BaFe2B2O7 (Cmcm)

The starting structure is that of SrGa2B2O7 (Cmcm), with Ga replaced by Fe, and Sr replaced by Ba.

VASP relaxed the atoms and the lattice in PBE+U, with PBE PAW potentials (B, O, Fe_pv, Ba_sv_GW), a 520 eV cutoff, Gaussian smearing of 0.05 eV, U = 5.3 eV on Fe d and 3×3×4 k-points along the computed cell's own vectors. r2SCAN was run once at that geometry, with no U, from the same starting spins. The spins are collinear and spin–orbit coupling is left out, so no moment has an orbital part. An atom's moment is the part within a sphere round it, so the atoms' moments needn't add up to the cell's. In a test, such moments on V to Ni lay typically 0.2 to 0.4 μB from measured ordered moments. In a test, a search of spin orders like the one below ended with antiparallel spins for three in four known antiferromagnets, and with parallel ones for seven in eight ferromagnets.

Computing times, on virtual CPUs of a shared Intel Xeon server
Method | k-points | Work | Runs | Total CPU time
PBE+U (VASP) | 3×3×4 | 1 cell of 24 atoms, relaxed | 6 | 1.8 h
r2SCAN (VASP) | 3×3×4 | 1 cell of 24 atoms, fixed geometry | 1 | 51 min
A total includes any relaxation, mostly from another method's geometry, and further runs for band edges, spin states, other properties or references, whose cells and meshes can differ.

The PBE+U formation energy is against the pure elements, each relaxed by the same method but with no U on Fe. It includes the fitted corrections of Wang et al. (2021) that the Materials Project uses: −0.687 eV for each O and −2.256 eV for each Fe. In a test on known compounds, such values lay typically 0.05 eV per atom from measured enthalpies, and over 0.18 in one case of ten. It doesn't show whether the crystal is stable against other compounds.

The crystal is orthorhombic (Cmcm). Its 24-atom cell in POSCAR format:
BaFe2B2O7
1.0
6.0793 -4.3702 0
6.0793 4.3702 0
0 0 5.9263
B O Fe Ba
4 14 4 2
Direct
0.51 0.7051 0.75
0.2949 0.49 0.75
0.7051 0.51 0.25
0.49 0.2949 0.25
0.3415 0.6585 0.75
0.8649 0.8649 0
0.5734 0.6864 0.25
0.6585 0.3415 0.25
0.1351 0.1351 0
0.1073 0.5078 0.75
0.4922 0.8927 0.75
0.5078 0.1073 0.25
0.4266 0.3136 0.75
0.3136 0.4266 0.25
0.8927 0.4922 0.25
0.8649 0.8649 0.5
0.1351 0.1351 0.5
0.6864 0.5734 0.75
0.7063 0.8732 0.25
0.8732 0.7063 0.75
0.1268 0.2937 0.25
0.2937 0.1268 0.75
0.8087 0.1913 0.75
0.1913 0.8087 0.25

Spin moments in μB, in the same order of atoms:
PBE+U: 0.00 0.00 0.00 0.00 0.00 0.00 0.08 0.00 0.00 −0.10 0.10 0.10 0.08 −0.08 −0.10 0.00 0.00 −0.08 4.21 −4.21 −4.21 4.21 0.00 0.00
r2SCAN: 0.00 0.00 0.00 0.00 0.00 0.00 0.10 0.00 0.00 −0.13 0.13 0.13 0.10 −0.10 −0.13 0.00 0.00 −0.10 3.98 −3.98 −3.98 3.98 0.00 0.00

Net spin moment of the 24-atom cell: PBE+U gives 0.00 μB, r2SCAN gives 0.00 μB
Formation energy: PBE+U gives −2.505 eV/atom
Volume: PBE+U gives 13.12 Å³ per atom

In PBE+U the state given has antiparallel spins that cancel, and a gap at the computed k-points. Its spins started with sizes of 5 μB on Fe. The crystal was first relaxed from a start with parallel spins, and two other patterns of signs were then tried at that geometry. The lower lay 146 meV per atom of Fe below the first state, so it was relaxed in its turn and is the one given. The first had parallel spins, with a net moment of 20.00 μB for this cell. An order that wasn't tried may lie lower. The relaxation kept the symmetry of the atoms and their starting spins. Any distortions of under 0.02 Å were then averaged out.